Relaxed structures: WMo3S4Te4

One point defect at a time was put into WMo3S4Te4: W-on-Mo antisite (site 2 of 3); Mo vacancy (site 3 of 3); Te vacancy (site 3 of 4). The perfect cell has 36 atoms. Its lattice was held, and the atoms relaxed.

A neutral W-on-Mo antisite (site 2 of 3) in WMo3S4Te4 (P3m1), 36-atom cell, relaxed in rVV10:
{"group": "P31m", "cell": {"a": 5.892, "c": 26.63}, "sites": [["Mo", "2b", "1/3", "2/3", 0.6218], ["Mo", "3c", 0, 0.3334, 0.8726], ["Mo", "3c", 0, 0.3334, 0.3968], ["S", "1a", 0, 0, 0.4523], ["S", "1a", 0, 0, 0.9282], ["S", "2b", "1/3", "2/3", 0.4524], ["S", "2b", "1/3", "2/3", 0.9282], ["S", "3c", 0, 0.3309, 0.6787], ["S", "3c", 0, 0.331, 0.5647], ["Te", "1a", 0, 0, 0.3244], ["Te", "1a", 0, 0, 0.8002], ["Te", "2b", "1/3", "2/3", 0.3244], ["Te", "2b", "1/3", "2/3", 0.8001], ["Te", "3c", 0, "1/3", 0.0483], ["Te", "3c", 0, "1/3", 0.1919], ["W", "1a", 0, 0, 0.1202], ["W", "1a", 0, 0, 0.6215], ["W", "2b", "1/3", "2/3", 0.1202]]}

A neutral Te vacancy (site 3 of 4) in WMo3S4Te4 (P3m1), 36-atom cell, relaxed in rVV10:
{"group": "P31m", "cell": {"a": 5.892, "c": 26.63}, "sites": [["Mo", "1a", 0, 0, 0.3969], ["Mo", "1a", 0, 0, 0.8736], ["Mo", "2b", "1/3", "2/3", 0.3973], ["Mo", "2b", "1/3", "2/3", 0.8736], ["Mo", "3c", 0, 0.6667, 0.6224], ["S", "1a", 0, 0, 0.5655], ["S", "1a", 0, 0, 0.6793], ["S", "2b", "1/3", "2/3", 0.5654], ["S", "2b", "1/3", "2/3", 0.6793], ["S", "3c", 0, 0.6667, 0.9291], ["S", "3c", 0, 0.6671, 0.4527], ["Te", "1a", 0, 0, 0.1977], ["Te", "2b", "1/3", "2/3", 0.0477], ["Te", "2b", "1/3", "2/3", 0.1846], ["Te", "3c", 0, 0.6654, 0.3247], ["Te", "3c", 0, 0.6668, 0.8011], ["W", "3c", 0, 0.7064, 0.1176]]}
